Relaxed structures: ScRuPtSn

In ScRuPtSn, one Sn atom in 8 was replaced by Ge or Sb. All runs used one cell of 32 atoms, in which the atoms and the lattice relaxed.

ScRuPtSn (I-4m2), relaxed in PBEsol:
{"group": "I-4m2", "cell": {"a": 4.281, "c": 7.181}, "sites": [["Pt", "2d", 0, 0.5, 0.75], ["Ru", "2c", 0, 0.5, 0.25], ["Sc", "2a", 0, 0, 0], ["Sn", "2b", 0, 0, 0.5]]}

Ge substituting for Sn in ScRuPtSn (I-4m2), 1 in 8, relaxed in r2SCAN:
{"group": "I-4m2", "cell": {"a": 8.596, "c": 14.361}, "sites": [["Ge", "2b", 0, 0, 0.5], ["Pt", "8i", 0, 0.2466, 0.6231], ["Pt", "8i", 0, 0.2511, 0.1242], ["Ru", "8i", 0, 0.2448, 0.3777], ["Ru", "8i", 0, 0.2502, 0.8754], ["Sc", "2c", 0, 0.5, 0.25], ["Sc", "2d", 0, 0.5, 0.75], ["Sc", "4e", 0, 0, 0.2494], ["Sc", "8g", 0.247, 0.247, 0.5], ["Sn", "2a", 0, 0, 0], ["Sn", "4f", 0, 0.5, 0.5003], ["Sn", "8h", 0.2499, 0.2501, 0.25]]}

Ge substituting for Sn in ScRuPtSn (I-4m2), 1 in 8, relaxed in PBEsol:
{"group": "I-4m2", "cell": {"a": 8.529, "c": 14.323}, "sites": [["Ge", "2b", 0, 0, 0.5], ["Pt", "8i", 0, 0.2463, 0.6229], ["Pt", "8i", 0, 0.2511, 0.1243], ["Ru", "8i", 0, 0.2448, 0.3778], ["Ru", "8i", 0, 0.2502, 0.8753], ["Sc", "2c", 0, 0.5, 0.25], ["Sc", "2d", 0, 0.5, 0.75], ["Sc", "4e", 0, 0, 0.2495], ["Sc", "8g", 0.2472, 0.2472, 0.5], ["Sn", "2a", 0, 0, 0], ["Sn", "4f", 0, 0.5, 0.5003], ["Sn", "8h", 0.25, 0.25, 0.25]]}

Sb substituting for Sn in ScRuPtSn (I-4m2), 1 in 8, relaxed in r2SCAN:
{"group": "I-4m2", "cell": {"a": 8.596, "c": 14.522}, "sites": [["Pt", "8i", 0, 0.2508, 0.1249], ["Pt", "8i", 0, 0.2518, 0.6264], ["Ru", "8i", 0, 0.2474, 0.3759], ["Ru", "8i", 0, 0.25, 0.8756], ["Sb", "2b", 0, 0, 0.5], ["Sc", "2c", 0, 0.5, 0.25], ["Sc", "2d", 0, 0.5, 0.75], ["Sc", "4e", 0, 0, 0.2488], ["Sc", "8g", 0.2499, 0.2499, 0], ["Sn", "2a", 0, 0, 0], ["Sn", "4f", 0, 0.5, 0.0003], ["Sn", "8h", 0.2495, 0.2505, 0.25]]}

Sb substituting for Sn in ScRuPtSn (I-4m2), 1 in 8, relaxed in PBEsol:
{"group": "I-4m2", "cell": {"a": 8.527, "c": 14.488}, "sites": [["Pt", "8i", 0, 0.2508, 0.125], ["Pt", "8i", 0, 0.2516, 0.6262], ["Ru", "8i", 0, 0.2475, 0.376], ["Ru", "8i", 0, 0.25, 0.8754], ["Sb", "2b", 0, 0, 0.5], ["Sc", "2c", 0, 0.5, 0.25], ["Sc", "2d", 0, 0.5, 0.75], ["Sc", "4e", 0, 0, 0.2489], ["Sc", "8g", 0.2498, 0.2498, 0], ["Sn", "2a", 0, 0, 0], ["Sn", "4f", 0, 0.5, 0.0002], ["Sn", "8h", 0.2495, 0.2505, 0.25]]}
